Relaxed structures: La3Ga4Cl

In La3Ga4Cl, one Cl atom in 4 was replaced by F, S or Se. All runs used one cell of 32 atoms, in which the atoms and the lattice relaxed.

La3Ga4Cl (I4/mcm), relaxed in r2SCAN:
{"group": "I4/mcm", "cell": {"a": 8.195, "c": 11.431}, "sites": [["Cl", "4c", 0, 0, 0], ["Ga", "16l", 0.1426, 0.3574, 0.2], ["La", "4a", 0, 0, 0.25], ["La", "8h", 0.1608, 0.3392, 0.5]]}

La3Ga4Cl (I4/mcm), relaxed in PBEsol:
{"group": "I4/mcm", "cell": {"a": 8.09, "c": 11.242}, "sites": [["Cl", "4c", 0, 0, 0], ["Ga", "16l", 0.143, 0.357, 0.1984], ["La", "4a", 0, 0, 0.25], ["La", "8h", 0.1609, 0.3391, 0.5]]}

La3Ga4Cl (I4/mcm), relaxed in r2SCAN+rVV10:
{"group": "I4/mcm", "cell": {"a": 8.157, "c": 11.373}, "sites": [["Cl", "4c", 0, 0, 0], ["Ga", "16l", 0.1427, 0.3573, 0.1999], ["La", "4a", 0, 0, 0.25], ["La", "8h", 0.1607, 0.3393, 0.5]]}

La3Ga4Cl (I4/mcm), relaxed in HSE06:
{"group": "I4/mcm", "cell": {"a": 8.204, "c": 11.408}, "sites": [["Cl", "4c", 0, 0, 0], ["Ga", "16l", 0.1429, 0.3571, 0.1998], ["La", "4a", 0, 0, 0.25], ["La", "8h", 0.1612, 0.3388, 0.5]]}

F substituting for Cl in La3Ga4Cl (I4/mcm), 1 in 4, relaxed in r2SCAN:
{"group": "P4/m", "cell": {"a": 8.177, "c": 11.314}, "sites": [["Cl", "1a", 0, 0, 0], ["Cl", "1c", 0.5, 0.5, 0], ["Cl", "1d", 0.5, 0.5, 0.5], ["F", "1b", 0, 0, 0.5], ["Ga", "8l", 0.1422, 0.3576, 0.2005], ["Ga", "8l", 0.1428, 0.6432, 0.301], ["La", "2g", 0, 0, 0.2672], ["La", "2h", 0.5, 0.5, 0.2496], ["La", "4j", 0.1596, 0.6621, 0], ["La", "4k", 0.1581, 0.3367, 0.5]]}

F substituting for Cl in La3Ga4Cl (I4/mcm), 1 in 4, relaxed in PBEsol:
{"group": "P4/m", "cell": {"a": 8.078, "c": 11.137}, "sites": [["Cl", "1a", 0, 0, 0], ["Cl", "1c", 0.5, 0.5, 0], ["Cl", "1d", 0.5, 0.5, 0.5], ["F", "1b", 0, 0, 0.5], ["Ga", "8l", 0.1425, 0.3568, 0.1987], ["Ga", "8l", 0.1433, 0.6428, 0.3026], ["La", "2g", 0, 0, 0.2665], ["La", "2h", 0.5, 0.5, 0.2496], ["La", "4j", 0.1597, 0.6619, 0], ["La", "4k", 0.159, 0.3382, 0.5]]}

F substituting for Cl in La3Ga4Cl (I4/mcm), 1 in 4, relaxed in r2SCAN+rVV10:
{"group": "P4/m", "cell": {"a": 8.139, "c": 11.262}, "sites": [["Cl", "1a", 0, 0, 0], ["Cl", "1c", 0.5, 0.5, 0], ["Cl", "1d", 0.5, 0.5, 0.5], ["F", "1b", 0, 0, 0.5], ["Ga", "8l", 0.1423, 0.3573, 0.2002], ["Ga", "8l", 0.1429, 0.6431, 0.3012], ["La", "2g", 0, 0, 0.2671], ["La", "2h", 0.5, 0.5, 0.2496], ["La", "4j", 0.1594, 0.6619, 0], ["La", "4k", 0.1579, 0.3365, 0.5]]}

F substituting for Cl in La3Ga4Cl (I4/mcm), 1 in 4, relaxed in HSE06:
{"group": "P4/m", "cell": {"a": 8.189, "c": 11.303}, "sites": [["Cl", "1a", 0, 0, 0], ["Cl", "1c", 0.5, 0.5, 0], ["Cl", "1d", 0.5, 0.5, 0.5], ["F", "1b", 0, 0, 0.5], ["Ga", "8l", 0.1424, 0.3572, 0.2001], ["Ga", "8l", 0.1432, 0.6433, 0.3012], ["La", "2g", 0, 0, 0.2673], ["La", "2h", 0.5, 0.5, 0.2494], ["La", "4j", 0.1599, 0.6626, 0], ["La", "4k", 0.1593, 0.3375, 0.5]]}

S substituting for Cl in La3Ga4Cl (I4/mcm), 1 in 4, relaxed in r2SCAN:
{"group": "P4/m", "cell": {"a": 8.198, "c": 11.439}, "sites": [["Cl", "1a", 0, 0, 0], ["Cl", "1c", 0.5, 0.5, 0], ["Cl", "1d", 0.5, 0.5, 0.5], ["Ga", "8l", 0.1416, 0.64, 0.298], ["Ga", "8l", 0.1441, 0.3559, 0.1995], ["La", "2g", 0, 0, 0.2534], ["La", "2h", 0.5, 0.5, 0.2508], ["La", "4j", 0.1593, 0.6601, 0], ["La", "4k", 0.1578, 0.3299, 0.5], ["S", "1b", 0, 0, 0.5]]}

S substituting for Cl in La3Ga4Cl (I4/mcm), 1 in 4, relaxed in PBEsol:
{"group": "P4/m", "cell": {"a": 8.093, "c": 11.256}, "sites": [["Cl", "1a", 0, 0, 0], ["Cl", "1c", 0.5, 0.5, 0], ["Cl", "1d", 0.5, 0.5, 0.5], ["Ga", "8l", 0.142, 0.6405, 0.3], ["Ga", "8l", 0.1445, 0.3554, 0.198], ["La", "2g", 0, 0, 0.2525], ["La", "2h", 0.5, 0.5, 0.2507], ["La", "4j", 0.1592, 0.6598, 0], ["La", "4k", 0.1579, 0.3306, 0.5], ["S", "1b", 0, 0, 0.5]]}

S substituting for Cl in La3Ga4Cl (I4/mcm), 1 in 4, relaxed in r2SCAN+rVV10:
{"group": "P4/m", "cell": {"a": 8.16, "c": 11.384}, "sites": [["Cl", "1a", 0, 0, 0], ["Cl", "1c", 0.5, 0.5, 0], ["Cl", "1d", 0.5, 0.5, 0.5], ["Ga", "8l", 0.1417, 0.64, 0.2983], ["Ga", "8l", 0.1442, 0.3557, 0.1994], ["La", "2g", 0, 0, 0.2531], ["La", "2h", 0.5, 0.5, 0.2506], ["La", "4j", 0.1591, 0.66, 0], ["La", "4k", 0.158, 0.3306, 0.5], ["S", "1b", 0, 0, 0.5]]}

S substituting for Cl in La3Ga4Cl (I4/mcm), 1 in 4, relaxed in HSE06:
{"group": "P4/m", "cell": {"a": 8.206, "c": 11.415}, "sites": [["Cl", "1a", 0, 0, 0], ["Cl", "1c", 0.5, 0.5, 0], ["Cl", "1d", 0.5, 0.5, 0.5], ["Ga", "8l", 0.142, 0.6404, 0.2986], ["Ga", "8l", 0.1442, 0.3556, 0.1992], ["La", "2g", 0, 0, 0.2535], ["La", "2h", 0.5, 0.5, 0.2509], ["La", "4j", 0.1598, 0.6606, 0], ["La", "4k", 0.1575, 0.3293, 0.5], ["S", "1b", 0, 0, 0.5]]}

Se substituting for Cl in La3Ga4Cl (I4/mcm), 1 in 4, relaxed in r2SCAN:
{"group": "P4/m", "cell": {"a": 8.211, "c": 11.479}, "sites": [["Cl", "1a", 0, 0, 0], ["Cl", "1c", 0.5, 0.5, 0], ["Cl", "1d", 0.5, 0.5, 0.5], ["Ga", "8l", 0.1422, 0.6405, 0.2977], ["Ga", "8l", 0.1437, 0.3561, 0.1995], ["La", "2g", 0, 0, 0.2485], ["La", "2h", 0.5, 0.5, 0.2505], ["La", "4j", 0.1597, 0.6598, 0], ["La", "4k", 0.1602, 0.3353, 0.5], ["Se", "1b", 0, 0, 0.5]]}

Se substituting for Cl in La3Ga4Cl (I4/mcm), 1 in 4, relaxed in PBEsol:
{"group": "P4/m", "cell": {"a": 8.105, "c": 11.296}, "sites": [["Cl", "1a", 0, 0, 0], ["Cl", "1c", 0.5, 0.5, 0], ["Cl", "1d", 0.5, 0.5, 0.5], ["Ga", "8l", 0.1425, 0.6415, 0.2998], ["Ga", "8l", 0.144, 0.356, 0.198], ["La", "2g", 0, 0, 0.2475], ["La", "2h", 0.5, 0.5, 0.2505], ["La", "4j", 0.1598, 0.6596, 0], ["La", "4k", 0.1605, 0.3365, 0.5], ["Se", "1b", 0, 0, 0.5]]}

Se substituting for Cl in La3Ga4Cl (I4/mcm), 1 in 4, relaxed in r2SCAN+rVV10:
{"group": "P4/m", "cell": {"a": 8.173, "c": 11.423}, "sites": [["Cl", "1a", 0, 0, 0], ["Cl", "1c", 0.5, 0.5, 0], ["Cl", "1d", 0.5, 0.5, 0.5], ["Ga", "8l", 0.1422, 0.6407, 0.2979], ["Ga", "8l", 0.1438, 0.356, 0.1994], ["La", "2g", 0, 0, 0.2483], ["La", "2h", 0.5, 0.5, 0.2504], ["La", "4j", 0.1595, 0.6597, 0], ["La", "4k", 0.1603, 0.3359, 0.5], ["Se", "1b", 0, 0, 0.5]]}

Se substituting for Cl in La3Ga4Cl (I4/mcm), 1 in 4, relaxed in HSE06:
{"group": "P4/m", "cell": {"a": 8.219, "c": 11.454}, "sites": [["Cl", "1a", 0, 0, 0], ["Cl", "1c", 0.5, 0.5, 0], ["Cl", "1d", 0.5, 0.5, 0.5], ["Ga", "8l", 0.1424, 0.6411, 0.2984], ["Ga", "8l", 0.1439, 0.3559, 0.1991], ["La", "2g", 0, 0, 0.2485], ["La", "2h", 0.5, 0.5, 0.2507], ["La", "4j", 0.1602, 0.6602, 0], ["La", "4k", 0.1601, 0.3346, 0.5], ["Se", "1b", 0, 0, 0.5]]}
